Relaxed structures: LiInS2

The amount of Sb in LiInS2 was varied, by putting it in place of one S atom in cells of 32 and 8 atoms. In each cell the atoms and the lattice relaxed.

LiInS2 (I-42d), relaxed in revPBE (SIESTA):
{"group": "I-42d", "cell": {"a": 5.84, "c": 11.5}, "sites": [["In", "4b", 0, 0, 0.5], ["Li", "4a", 0, 0, 0], ["S", "8d", 0.2458, 0.25, 0.125]]}

Sb substituting for S in LiInS2 (I-42d), 6.25% Sb, spin-polarized, relaxed in r2SCAN (VASP):
32
Lattice="5.7362 -5.7577 0.0515 -5.7362 -5.7577 0.0515 0 -5.6565 -11.2465" pbc="T T T"
In -2.858 -14.276 -11.135
S -1.388 -12.834 -9.765
Sb -4.675 -9.987 -9.796
S 1.449 -9.987 -9.796
S -1.388 -7.141 -9.827
In 2.879 -11.457 -8.404
Li 0.038 -8.571 -8.356
In -2.872 -11.431 -8.303
Li -0.372 -14.066 -8.004
S 1.474 -12.927 -6.962
S 4.251 -10.068 -6.873
S -1.337 -10.028 -6.927
S 1.511 -7.237 -6.916
Li -2.812 -8.595 -5.613
In 0.033 -5.764 -5.596
In 0.087 -11.453 -5.504
Li 2.879 -8.611 -5.462
S 1.511 -4.271 -4.283
S -1.437 -7.159 -4.172
S 4.375 -7.159 -4.172
S 1.511 -10.048 -4.062
Li 2.879 -5.707 -2.883
In 0.087 -2.865 -2.84
In 0.033 -8.554 -2.749
Li -2.812 -5.723 -2.732
S -1.486 -10.008 -1.421
S 1.511 -7.082 -1.429
S -1.337 -4.29 -1.417
S -4.262 -7.15 -1.332
Li 5.364 -6.01 -0.289
In 2.864 -8.645 0.009
Li 0.038 -5.747 0.012

Sb substituting for S in LiInS2 (I-42d), 6.25% Sb, spin-polarized, relaxed in PBE (GPAW):
32
Lattice="5.7747 -5.8084 0.0485 -5.7747 -5.8084 0.0485 0 -5.7131 -11.3505" pbc="T T T"
In -2.875 -14.408 -11.244
S -1.4 -12.957 -9.857
Sb -4.736 -10.081 -9.889
S 1.463 -10.081 -9.889
S -1.4 -7.206 -9.922
In 2.9 -11.563 -8.486
In -2.908 -11.534 -8.396
Li 0.035 -8.656 -8.448
Li -0.38 -14.18 -8.068
S 1.487 -13.037 -7.026
S -1.354 -10.126 -7.005
S 1.52 -7.309 -6.987
S 4.293 -10.169 -6.947
Li -2.82 -8.672 -5.665
In 0.081 -11.553 -5.563
In 0.047 -5.823 -5.648
Li 2.906 -8.699 -5.522
S 1.521 -4.309 -4.32
S -1.437 -7.225 -4.214
S 4.403 -7.225 -4.214
S 1.521 -10.141 -4.108
Li 2.906 -5.751 -2.906
In 0.081 -2.896 -2.865
In 0.047 -8.627 -2.78
Li -2.82 -5.777 -2.763
S -1.482 -10.089 -1.433
S -4.288 -7.22 -1.354
S 1.52 -7.141 -1.441
S -1.354 -4.324 -1.423
Li 5.395 -6.078 -0.312
In 2.867 -8.724 0.016
Li 0.035 -5.794 0.02

Sb substituting for S in LiInS2 (I-42d), 6.25% Sb, spin-polarized, relaxed in revPBE (SIESTA):
32
Lattice="5.8736 -5.9021 0.0438 -5.8736 -5.9021 0.0438 0 -5.8162 -11.5502" pbc="T T T"
In -2.925 -14.658 -11.451
Sb -4.778 -10.254 -10.068
S 1.485 -10.254 -10.068
S -1.431 -7.327 -10.094
S -1.431 -13.18 -10.042
In 2.949 -11.751 -8.641
Li 0.035 -8.806 -8.595
In -2.948 -11.735 -8.545
Li -0.376 -14.415 -8.232
S 1.509 -13.245 -7.155
S -1.381 -10.298 -7.128
S 4.369 -10.336 -7.082
S 1.539 -7.425 -7.112
Li -2.873 -8.816 -5.764
In 0.079 -11.743 -5.666
In 0.045 -5.917 -5.749
Li 2.953 -8.843 -5.635
S 1.54 -4.384 -4.394
S -1.457 -7.345 -4.293
S 4.478 -7.345 -4.293
S 1.54 -10.306 -4.192
Li 2.953 -5.848 -2.951
In 0.079 -2.948 -2.92
In 0.045 -8.774 -2.837
Li -2.873 -5.875 -2.822
S -1.504 -10.257 -1.46
S 1.539 -7.266 -1.474
S -1.381 -4.393 -1.458
S -4.365 -7.348 -1.387
Li 5.498 -6.178 -0.31
In 2.925 -8.858 0.002
Li 0.035 -5.885 0.009

Sb substituting for S in LiInS2 (I-42d), 25% Sb, spin-polarized, relaxed in r2SCAN (VASP):
8
Lattice="0 -5.9139 0.2272 -5.8906 0 0 -2.9453 3.1779 -5.8642" pbc="T T T"
In -5.756 0.203 -5.747
S -4.248 1.644 -4.37
Sb -7.526 -1.313 -4.256
In -5.756 -2.829 -2.765
Li -3.234 0.364 -2.588
S -1.322 -4.376 -1.356
S -4.267 -1.428 -1.292
Li -0.288 -0.254 -0.287

Sb substituting for S in LiInS2 (I-42d), 25% Sb, spin-polarized, relaxed in PBE (GPAW):
8
Lattice="0 -5.9746 0.2148 -5.8759 0 0 -2.938 3.1961 -5.9196" pbc="T T T"
In -5.75 0.185 -5.793
S -4.228 1.65 -4.413
Sb -7.551 -1.337 -4.305
In -5.75 -2.859 -2.818
Li -3.218 0.394 -2.598
S -1.301 -4.419 -1.357
S -4.239 -1.451 -1.334
Li -0.28 -0.289 -0.308

Sb substituting for S in LiInS2 (I-42d), 25% Sb, spin-polarized, relaxed in revPBE (SIESTA):
8
Lattice="0 -6.0736 0.2067 -6.0213 0 0 -3.0106 3.2374 -6.0217" pbc="T T T"
In -5.885 0.183 -5.906
S -4.349 1.669 -4.49
Sb -7.691 -1.368 -4.387
In -5.885 -2.919 -2.868
Li -3.303 0.379 -2.659
S -1.35 -4.492 -1.396
S -4.361 -1.481 -1.356
Li -0.292 -0.279 -0.3
